Relaxed structures: CdSnO3

Films of CdSnO3 with (001) faces were cut to different thicknesses. Each has the bulk's composition, and bare surfaces. Indices refer to the conventional cell of the ordered crystal (Pnma). The in-plane lattice was held at the bulk's, and all atoms relaxed.

CdSnO3 (Pnma), relaxed in PBE (VASP):
{"group": "Pnma", "cell": {"a": 5.675, "b": 8.037, "c": 5.56}, "sites": [["Cd", "4c", 0.0454, 0.25, 0.9886], ["O", "4c", 0.0526, 0.75, 0.6134], ["O", "8d", 0.1976, 0.5611, 0.1942], ["Sn", "4b", 0, 0, 0.5]]}

The (001) surface of CdSnO3 (Pnma), 5.6 Å film, relaxed in PBE (VASP):
20
Lattice="5.6754 0 0 0 8.0368 0 0 0 17.9394" pbc="T T F"
O 1.07 4.282 6.653
O 1.07 7.773 6.653
Cd 0.233 2.009 7.083
O 2.549 2.009 7.129
Cd 5.588 6.028 7.377
Sn 2.66 0.052 7.811
Sn 2.66 3.967 7.811
O 3.298 6.028 8.003
O 4.624 0.408 8.285
O 4.624 3.61 8.285
O 1.786 0.408 9.654
O 1.786 3.61 9.654
O 0.46 6.028 9.936
Sn 5.497 0.052 10.128
Sn 5.497 3.967 10.128
Cd 2.751 6.028 10.562
O 5.387 2.009 10.811
Cd 3.071 2.009 10.856
O 3.908 4.282 11.286
O 3.908 7.773 11.286

The (001) surface of CdSnO3 (Pnma), 8.3 Å film, relaxed in PBE (VASP):
30
Lattice="5.6754 0 0 0 8.0368 0 0 0 20.7196" pbc="T T F"
O 1.031 4.09 6.664
O 1.031 7.965 6.664
O 3.233 2.009 6.822
Cd 5.605 2.009 7.189
Cd 0.019 6.028 7.421
Sn 2.752 0.143 7.661
Sn 2.752 3.876 7.661
O 3.264 6.028 7.761
O 4.607 0.347 8.569
O 4.607 3.671 8.569
O 1.803 0.498 9.454
O 1.803 3.52 9.454
O 0.423 6.028 9.736
Cd 2.678 6.028 10.12
Sn 0 0 10.36
Sn 0 4.018 10.36
Cd 2.997 2.009 10.6
O 5.253 2.009 10.983
O 3.872 4.516 11.266
O 3.872 7.539 11.266
O 1.068 4.365 12.151
O 1.068 7.69 12.151
O 2.412 2.009 12.959
Sn 2.923 4.161 13.059
Sn 2.923 7.894 13.059
Cd 5.656 2.009 13.298
Cd 0.071 6.028 13.53
O 2.442 6.028 13.898
O 4.645 0.072 14.056
O 4.645 3.947 14.056

The (001) surface of CdSnO3 (Pnma), 11.1 Å film, relaxed in PBE (VASP):
40
Lattice="5.6754 0 0 0 8.0368 0 0 0 23.4997" pbc="T T F"
O 0.956 4.081 6.658
O 0.956 7.974 6.658
O 3.16 2.009 6.819
Cd 5.534 2.009 7.147
Cd 5.63 6.028 7.342
Sn 2.704 0.094 7.63
Sn 2.704 3.924 7.63
O 3.29 6.028 7.589
O 4.524 0.405 8.596
O 4.524 3.613 8.596
O 1.815 0.403 9.453
O 1.815 3.615 9.453
O 0.343 6.028 9.663
Sn 5.645 4.033 10.307
Sn 5.645 8.022 10.307
Cd 3.083 2.009 10.396
Cd 2.536 6.028 10.464
O 5.344 2.009 10.905
O 3.949 4.526 11.433
O 3.949 7.529 11.433
O 1.111 4.526 12.066
O 1.111 7.529 12.066
O 2.506 2.009 12.595
Cd 5.374 6.028 13.036
Cd 0.246 2.009 13.104
Sn 2.807 4.033 13.192
Sn 2.807 8.022 13.192
O 3.181 6.028 13.837
O 4.653 0.403 14.046
O 4.653 3.615 14.046
O 1.686 0.405 14.903
O 1.686 3.613 14.903
Sn 5.541 0.094 15.87
Sn 5.541 3.924 15.87
O 0.453 6.028 15.911
Cd 2.793 6.028 16.158
Cd 2.697 2.009 16.352
O 0.322 2.009 16.681
O 3.793 4.081 16.842
O 3.793 7.974 16.842
